Relaxed structures: La2Pt4AuSn3

One point defect at a time was put into La2Pt4AuSn3: Sn vacancy (8-fold site); Sn vacancy (5-fold site); Pt-on-La antisite. The perfect cell has 30 atoms. Its lattice was held, and the atoms relaxed.

La2Pt4AuSn3 (P-4m2), relaxed in PBEsol:
{"group": "P-4m2", "cell": {"a": 4.239, "c": 12.013}, "sites": [["Au", "1c", 0.5, 0.5, 0.5], ["La", "2g", 0, 0.5, 0.7343], ["Pt", "1a", 0, 0, 0], ["Pt", "1b", 0.5, 0.5, 0], ["Pt", "2g", 0, 0.5, 0.3468], ["Sn", "1d", 0, 0, 0.5], ["Sn", "2g", 0, 0.5, 0.131]]}

A neutral Sn vacancy (8-fold site) in La2Pt4AuSn3 (P-4m2), 30-atom cell, relaxed in PBEsol:
{"group": "C222", "cell": {"a": 5.994, "b": 17.983, "c": 12.013}, "sites": [["Au", "2c", 0, 0.5, 0.5], ["Au", "4h", 0, 0.1613, 0.5], ["La", "4k", 0.25, 0.25, 0.739], ["La", "8l", 0.2406, 0.0811, 0.2768], ["Pt", "2a", 0, 0, 0], ["Pt", "2b", 0, 0.5, 0], ["Pt", "4g", 0, 0.1659, 0], ["Pt", "4g", 0, 0.3346, 0], ["Pt", "4k", 0.25, 0.25, 0.3469], ["Pt", "8l", 0.241, 0.4136, 0.6527], ["Sn", "4h", 0, 0.3314, 0.5], ["Sn", "4k", 0.25, 0.25, 0.1301], ["Sn", "8l", 0.2496, 0.418, 0.8684]]}

A neutral Sn vacancy (5-fold site) in La2Pt4AuSn3 (P-4m2), 30-atom cell, relaxed in PBEsol:
29
Lattice="4.2387 4.2387 0 -8.4773 4.2387 0 0 0 12.0128" pbc="T T T"
Pt -4.239 4.239 0.278
Pt -2.119 6.358 0.275
Sn 2.119 4.239 1.384
Sn -1.938 4.059 1.532
Sn -6.539 4.418 1.532
La -4.336 2.207 3.122
La -4.141 6.27 3.122
La 0 2.119 3.431
Pt 2.119 4.239 4.029
Pt -2.126 4.224 4.18
Pt -6.351 4.253 4.18
Au -2.263 2.057 6.001
Au -6.214 6.42 6.001
Au -2.119 6.358 6.038
Sn -4.239 4.239 6.058
Sn -0.017 4.366 6.058
Sn -4.222 8.35 6.058
Pt 0 2.119 7.597
Pt -4.307 2.215 7.995
Pt -4.17 6.263 7.995
La -1.937 4.049 8.971
La 2.119 4.239 9.024
La -6.54 4.428 8.971
Sn -4.309 2.19 10.591
Sn -4.168 6.288 10.591
Pt -0.025 0.212 11.681
Pt -1.914 2.098 11.691
Pt 1.914 2.141 11.691
Pt 0.025 4.026 11.681

A neutral Pt-on-La antisite in La2Pt4AuSn3 (P-4m2), 30-atom cell, relaxed in PBEsol:
30
Lattice="4.2387 4.2387 0 -8.4773 4.2387 0 0 0 12.0128" pbc="T T T"
Pt -4.239 4.239 0.117
Pt -2.119 6.358 0.23
Sn 2.119 4.239 1.494
Sn -2.002 4.054 1.611
Sn -6.475 4.424 1.611
La -0.045 6.339 3.149
La -4.193 6.377 3.149
Pt 0 2.119 4.1
Pt 2.119 4.239 4.063
Pt -2.06 4.117 4.185
Pt -6.418 4.36 4.185
Sn -4.239 4.239 5.905
Au -2.119 6.358 5.904
Sn -0.045 0.094 5.95
Au -2.206 2.03 6.028
Au 2.206 2.209 6.028
Sn 0.045 4.145 5.95
Pt -4.281 2.146 7.812
Pt 0 2.119 7.829
Pt -4.196 6.331 7.812
La -2.096 4.176 8.711
La -6.381 4.301 8.711
La 2.119 4.239 8.894
Sn 0 2.119 10.425
Sn -4.401 2.21 10.411
Sn -4.076 6.267 10.411
Pt -2.194 2.106 11.858
Pt -0.013 4.286 11.907
Pt -6.283 6.371 11.858
Pt -4.225 8.43 11.907
